Relaxed structures: SnPb4SeTe4

In SnPb4SeTe4, every Pb atom was replaced by Zn, Cd or Hg. Each began in the structure of SnPb4SeTe4, and the atoms and the lattice relaxed within its symmetry.

SnPb4SeTe4 (R3m), relaxed in LDA (CP2K):
{"group": "R3m", "cell": {"a": 4.43, "c": 54.194}, "sites": [["Pb", "3a", 0, 0, 0.0259], ["Pb", "3a", 0, 0, 0.2303], ["Pb", "3a", 0, 0, 0.4281], ["Pb", "3a", 0, 0, 0.6237], ["Se", "3a", 0, 0, 0.9267], ["Sn", "3a", 0, 0, 0.8291], ["Te", "3a", 0, 0, 0.1292], ["Te", "3a", 0, 0, 0.3246], ["Te", "3a", 0, 0, 0.5285], ["Te", "3a", 0, 0, 0.7269]]}

SnZn4SeTe4 (R3m), unstable to distortion according to a learned potential, relaxed in PBEsol (VASP):
{"group": "R3m", "cell": {"a": 4.125, "c": 51.094}, "sites": [["Se", "3a", 0, 0, 0.917], ["Sn", "3a", 0, 0, 0.8259], ["Te", "3a", 0, 0, 0.1154], ["Te", "3a", 0, 0, 0.3208], ["Te", "3a", 0, 0, 0.5253], ["Te", "3a", 0, 0, 0.7189], ["Zn", "3a", 0, 0, 0.029], ["Zn", "3a", 0, 0, 0.2641], ["Zn", "3a", 0, 0, 0.4253], ["Zn", "3a", 0, 0, 0.6312]]}

SnZn4SeTe4 (R3m), unstable to distortion according to a learned potential, relaxed in LDA (CP2K):
{"group": "R3m", "cell": {"a": 4.096, "c": 50.821}, "sites": [["Se", "3a", 0, 0, 0.9168], ["Sn", "3a", 0, 0, 0.8264], ["Te", "3a", 0, 0, 0.1155], ["Te", "3a", 0, 0, 0.3205], ["Te", "3a", 0, 0, 0.5255], ["Te", "3a", 0, 0, 0.7188], ["Zn", "3a", 0, 0, 0.0289], ["Zn", "3a", 0, 0, 0.2643], ["Zn", "3a", 0, 0, 0.4254], ["Zn", "3a", 0, 0, 0.6308]]}

SnCd4SeTe4 (R3m), unstable to distortion according to a learned potential, relaxed in LDA (CP2K):
{"group": "R3m", "cell": {"a": 4.202, "c": 51.596}, "sites": [["Cd", "3a", 0, 0, 0.0247], ["Cd", "3a", 0, 0, 0.2335], ["Cd", "3a", 0, 0, 0.4244], ["Cd", "3a", 0, 0, 0.6255], ["Se", "3a", 0, 0, 0.9275], ["Sn", "3a", 0, 0, 0.8289], ["Te", "3a", 0, 0, 0.1264], ["Te", "3a", 0, 0, 0.3249], ["Te", "3a", 0, 0, 0.5312], ["Te", "3a", 0, 0, 0.7261]]}

SnHg4SeTe4 (R3m), unstable to distortion according to a learned potential, relaxed in PBEsol (VASP):
{"group": "R3m", "cell": {"a": 4.217, "c": 52.469}, "sites": [["Hg", "3a", 0, 0, 0.0172], ["Hg", "3a", 0, 0, 0.4168], ["Hg", "3a", 0, 0, 0.6174], ["Hg", "3a", 0, 0, 0.8085], ["Se", "3a", 0, 0, 0.1147], ["Sn", "3a", 0, 0, 0.213], ["Te", "3a", 0, 0, 0.3159], ["Te", "3a", 0, 0, 0.512], ["Te", "3a", 0, 0, 0.7168], ["Te", "3a", 0, 0, 0.9146]]}

SnHg4SeTe4 (R3m), unstable to distortion according to a learned potential, relaxed in LDA (CP2K):
{"group": "R3m", "cell": {"a": 4.193, "c": 52.0}, "sites": [["Hg", "3a", 0, 0, 0.0247], ["Hg", "3a", 0, 0, 0.2335], ["Hg", "3a", 0, 0, 0.4247], ["Hg", "3a", 0, 0, 0.6249], ["Se", "3a", 0, 0, 0.9273], ["Sn", "3a", 0, 0, 0.8291], ["Te", "3a", 0, 0, 0.1275], ["Te", "3a", 0, 0, 0.3251], ["Te", "3a", 0, 0, 0.53], ["Te", "3a", 0, 0, 0.7261]]}

SnCd4SeTe4 (R3m), held on the lattice of SnPb4SeTe4, relaxed in PBEsol (VASP):
{"group": "R3m", "cell": {"a": 4.486, "c": 54.94}, "sites": [["Cd", "3a", 0, 0, 0.0325], ["Cd", "3a", 0, 0, 0.2399], ["Cd", "3a", 0, 0, 0.4292], ["Cd", "3a", 0, 0, 0.6348], ["Se", "3a", 0, 0, 0.921], ["Sn", "3a", 0, 0, 0.8271], ["Te", "3a", 0, 0, 0.12], ["Te", "3a", 0, 0, 0.3224], ["Te", "3a", 0, 0, 0.5232], ["Te", "3a", 0, 0, 0.7229]]}

SnCd4SeTe4 (R3m), held on the lattice of SnPb4SeTe4, relaxed in LDA (CP2K):
{"group": "R3m", "cell": {"a": 4.43, "c": 54.216}, "sites": [["Cd", "3a", 0, 0, 0.0303], ["Cd", "3a", 0, 0, 0.2383], ["Cd", "3a", 0, 0, 0.4278], ["Cd", "3a", 0, 0, 0.6324], ["Se", "3a", 0, 0, 0.9227], ["Sn", "3a", 0, 0, 0.828], ["Te", "3a", 0, 0, 0.1214], ["Te", "3a", 0, 0, 0.323], ["Te", "3a", 0, 0, 0.5253], ["Te", "3a", 0, 0, 0.7237]]}
